Relaxed structures: BaSi

The outermost plane of Ba on both faces of a (001) film of BaSi was replaced by Ca, Sr or La. The film has 10 atoms in its cell. They relaxed, at the in-plane lattice that an earlier step gave it.

A (001) film of BaSi, about 10 Å thick, relaxed in PBEsol (GPAW):
10
Lattice="4.9748 0 0 -2.4874 5.9735 0 0 0 21.1778" pbc="T T F"
Ba 2.487 1.58 6.163
Si 2.487 5.297 6.566
Si 0 0.707 8.498
Ba 0 4.273 8.475
Ba 2.487 1.751 10.589
Si 2.487 5.397 10.589
Si 0 0.707 12.68
Ba 0 4.273 12.702
Si 2.487 5.297 14.611
Ba 2.487 1.58 15.014

A (001) film of BaSi, about 10 Å thick, with Ca for the outermost Ba, relaxed in PBEsol (GPAW):
10
Lattice="4.9748 0 0 -2.4874 5.9735 0 0 0 21.8445" pbc="T T F"
Ca 2.487 1.376 6.776
Si 2.487 5.458 6.847
Ba 0 4.267 8.694
Si 0 0.733 8.873
Ba 2.487 1.802 10.922
Si 2.487 5.39 10.922
Si 0 0.733 12.971
Ba 0 4.267 13.151
Si 2.487 5.458 14.997
Ca 2.487 1.376 15.068

A (001) film of BaSi, about 10 Å thick, with Sr for the outermost Ba, relaxed in PBEsol (GPAW):
10
Lattice="4.9748 0 0 -2.4874 5.9735 0 0 0 21.8445" pbc="T T F"
Sr 2.487 1.509 6.641
Si 2.487 5.356 6.862
Si 0 0.71 8.845
Ba 0 4.278 8.762
Ba 2.487 1.768 10.922
Si 2.487 5.388 10.922
Si 0 0.71 13
Ba 0 4.278 13.083
Si 2.487 5.356 14.983
Sr 2.487 1.509 15.204

A (001) film of BaSi, about 10 Å thick, with La for the outermost Ba, relaxed in PBEsol (GPAW):
10
Lattice="4.9748 0 0 -2.4874 5.9735 0 0 0 21.8445" pbc="T T F"
Si 2.487 5.47 6.831
La 2.487 1.287 6.87
Ba 0 4.258 8.761
Si 0 0.785 8.86
Ba 2.487 1.81 10.922
Si 2.487 5.453 10.922
Si 0 0.785 12.984
Ba 0 4.258 13.083
La 2.487 1.287 14.974
Si 2.487 5.47 15.014
